Relaxed structures: Ge6STe5

In Ge6STe5, one Ge atom in 12 (site 1 of 6) was replaced by Ga or In. All runs used one cell of 24 atoms, in which the atoms and the lattice relaxed.

Ga substituting for Ge (site 1 of 6) in Ge6STe5 (P1), 1 in 12, relaxed in PBEsol (GPAW):
24
Lattice="-0.0679 8.2772 0.0587 2.4666 -4.2105 -6.7617 -10.7218 -1.9805 0.0501" pbc="T T T"
Ge -4.636 -4.205 -6.68
Ge -4.673 -0.091 -6.668
Ga -8.221 -2.069 -6.616
Ge -8.242 2.051 -6.598
Ge -1.002 -2.286 -6.516
Ge -1.082 1.845 -6.462
Te -7.168 -4.053 -4.873
Te -3.558 -1.993 -4.895
Te -3.625 2.143 -4.857
Te -7.206 0.065 -4.844
S -0.134 0.143 -4.818
S -0.138 4.293 -4.794
Ge 1.093 1.879 -3.414
Ge -2.159 4.136 -3.365
Ge 1.065 6.017 -3.374
Ge -5.818 -2.155 -3.259
Ge -2.141 -0.001 -3.344
Ge -5.933 2.007 -3.213
Te -8.442 -1.92 -1.558
Te -8.46 2.207 -1.557
Te -1.254 2.145 -1.499
Te -4.747 0.077 -1.446
Te -4.781 4.207 -1.422
Te -1.298 6.253 -1.449

In substituting for Ge (site 1 of 6) in Ge6STe5 (P1), 1 in 12, relaxed in PBEsol (GPAW):
24
Lattice="-0.0186 8.2837 0.0348 2.4071 -4.178 -6.8392 -10.7207 -2.0466 0.01" pbc="T T T"
Ge -4.708 -4.252 -6.788
Ge -1.166 -2.168 -6.802
In 2.245 -0.057 -6.597
Ge -1.14 1.884 -6.554
Te -3.536 -2.023 -4.986
Te -7.124 -4.173 -4.905
Te -7.144 0.067 -4.898
S -0.108 0.246 -4.887
Te -3.585 2.137 -4.929
S -0.03 4.144 -4.757
Ge 1.007 2.052 -3.538
Ge -2.145 4.145 -3.464
Ge -5.884 -2.128 -3.443
Ge -2.228 -0.006 -3.44
Ge 1.071 5.915 -3.391
Ge -5.981 1.987 -3.215
Te -8.372 -1.985 -1.594
Te -1.236 2.049 -1.579
Te -8.377 2.146 -1.556
Te -4.71 0.02 -1.497
Te -4.702 4.18 -1.455
Te -1.248 6.304 -1.532
Ge -7.136 4.164 0.02
Ge -10.645 6.224 0.017
